Monoclinic Na4Co3O6 from first principles

The starting structure is that of Li4Cu3O6 (Cm), with Cu replaced by Co, and Li replaced by Na.

VASP relaxed the atoms and the lattice in PBE+U, with PBE PAW potentials (O, Na_pv, Co), a 520 eV cutoff, Gaussian smearing of 0.05 eV, U = 3.32 eV on Co d and 4×4×3 k-points along the computed cell's own vectors. r2SCAN was run once at that geometry, with no U, from the same starting spins. The spins are collinear and spin–orbit coupling is left out, so no moment has an orbital part. An atom's moment is the part within a sphere round it, so the atoms' moments needn't add up to the cell's. In a test, such moments on V to Ni lay typically 0.2 to 0.4 μB from measured ordered moments. In a test, a search of spin orders like the one below ended with antiparallel spins for three in four known antiferromagnets, and with parallel ones for seven in eight ferromagnets.

Computing times, on virtual CPUs of a shared server
Method | k-points | Work | Runs | Total CPU time
PBE+U (VASP) | 4×4×3 | 1 cell of 26 atoms, relaxed | 20 | 77 h
r2SCAN (VASP) | 4×4×3 | 1 cell of 26 atoms, fixed geometry | 1 | 2.6 h
A total includes any relaxation, mostly from another method's geometry, and further runs for band edges, spin states, other properties or references, whose cells and meshes can differ.

The atoms moved far, or the cell changed much in shape, as it relaxed. So its bonds may not be those of the starting structure. The PBE+U formation energy is against the pure elements, each relaxed by the same method but with no U on Co. It includes the fitted corrections of Wang et al. (2021) that the Materials Project uses: −0.687 eV for each O and −1.638 eV for each Co. In a test on known compounds, such values lay typically 0.05 eV per atom from measured enthalpies, and over 0.18 in one case of ten. It doesn't show whether the crystal is stable against other compounds.

Net spin moment of the 26-atom cell: PBE+U gives 14.00 μB, r2SCAN gives 14.00 μB
Formation energy: PBE+U gives −1.498 eV/atom
Volume: PBE+U gives 14.49 Å³ per atom

In PBE+U the state given has parallel spins, and a gap at the computed k-points. Its spins started with sizes of 4 μB on Co. The crystal was first relaxed from a start with parallel spins, and two other patterns of signs were then tried at that geometry. The first state is the one given. The nearest other had antiparallel spins that don't cancel, with a net moment of 2.00 μB for this cell, and lay 2 meV per atom of Co above it. So small a difference leaves the true order open. The same was done from low starting moments on Co, which ended 12 meV per atom higher, with up to 1.8 μB on Co. The relaxation kept the symmetry of the atoms and their starting spins. Any distortions of under 0.02 Å were then averaged out.

The crystal is monoclinic (Cm). Its 26-atom cell in JSON:
{"lattice_angstrom": [[5.6706, -4.215, 0.3813], [5.6706, 4.215, 0.3813], [-3.2978, 0.0, 7.6591]], "species": ["O", "O", "O", "O", "O", "O", "O", "O", "O", "O", "O", "O", "Na", "Na", "Na", "Na", "Na", "Na", "Na", "Na", "Co", "Co", "Co", "Co", "Co", "Co"], "fractional": [[0.2739, 0.6279, 0.8297], [0.0934, 0.0934, 0.6609], [0.0848, 0.721, 0.205], [0.4377, 0.8056, 0.6956], [0.3716, 0.3716, 0.1549], [0.8056, 0.4377, 0.6956], [0.2292, 0.2292, 0.3296], [0.6279, 0.2739, 0.8297], [0.5488, 0.9013, 0.3238], [0.9209, 0.9209, 0.7788], [0.9013, 0.5488, 0.3238], [0.721, 0.0848, 0.205], [0.94, 0.2777, 0.4429], [0.2974, 0.2974, 0.8288], [0.2777, 0.94, 0.4429], [0.3623, 0.7092, 0.119], [0.6482, 0.9827, 0.9082], [0.7249, 0.7249, 0.5492], [0.7092, 0.3623, 0.119], [0.9827, 0.6482, 0.9082], [0.1847, 0.8555, 0.7414], [0.1463, 0.4712, 0.2581], [0.5373, 0.5373, 0.7569], [0.4712, 0.1463, 0.2581], [0.8555, 0.1847, 0.7414], [0.8188, 0.8188, 0.2639]]}

Spin moments in μB, in the same order of atoms:
PBE+U: 0.10 0.02 0.10 0.10 0.02 0.10 0.04 0.10 0.10 0.02 0.10 0.10 0.00 0.00 0.00 0.00 0.00 0.00 0.00 0.00 1.87 1.87 2.67 1.87 1.87 2.66
r2SCAN: 0.16 0.04 0.15 0.16 0.06 0.16 0.08 0.16 0.15 0.05 0.15 0.15 0.00 0.00 0.00 0.00 0.00 0.00 0.00 0.00 1.74 1.75 2.68 1.75 1.74 2.66